Crystal record: Zr2Ta3C5 (R-3m)

The starting structure is that of TaC (Fm-3m), with 2/5 of the Ta replaced by Zr in one ordered arrangement.

Method
We optimised the atoms and lattice with plane-wave PBEsol in VASP, keeping the symmetry. For comparison we relaxed it with the machine-learned potential MACE-MPA-0.

Computing times, on virtual CPUs of a shared server
Method | k-points | One run
PBEsol (VASP) | 11×11×11 | 3.4 min on 2 CPUs
SCAN (VASP) | 11×11×11 | 5.1 min on 6 CPUs
MACE-MPA-0 | n/a | under 1 s on 1 CPU
One run is the wall time to compute the 10-atom cell from scratch, at fixed geometry with those k-points, plus any analysis of its bands, orbitals and charges, which differs between methods.

The density of states is a broadened average over interpolated bands, and can be 20% or more from the value at the Fermi level itself. The formation energy's elemental references include diamond-cubic C.

Structure
The crystal is trigonal (R-3m). Its primitive cell in POSCAR format:
Zr2Ta3C5
1.0
-1.6003 -2.7718 0
3.2007 0 0
0 1.8479 13.0938
C Zr Ta
5 2 3
Direct
0.3978 0.6989 0.0967
0.1922 0.0961 0.2883
0 0.5 0.5
0.8078 0.9039 0.7117
0.6022 0.3011 0.9033
0.5974 0.7987 0.3961
0.4026 0.2013 0.6039
0 0 0
0.7957 0.3979 0.1936
0.2043 0.6021 0.8064

Properties
Property | Method and value
Formation energy (eV/atom) | PBEsol gives −0.788, MACE-MPA-0 gives −0.756
Volume per atom (Å³) | PBEsol gives 11.62, MACE-MPA-0 gives 11.88
Bulk modulus (GPa) | MACE-MPA-0 gives 328
Density of states at E_F (states/eV per atom) | PBEsol gives 0.28

It has no band gap in PBEsol, and the states at the Fermi level are mainly Ta d and C p.

Stability
At 0 K, MACE-MPA-0 finds no imaginary vibration in a supercell of 40 atoms.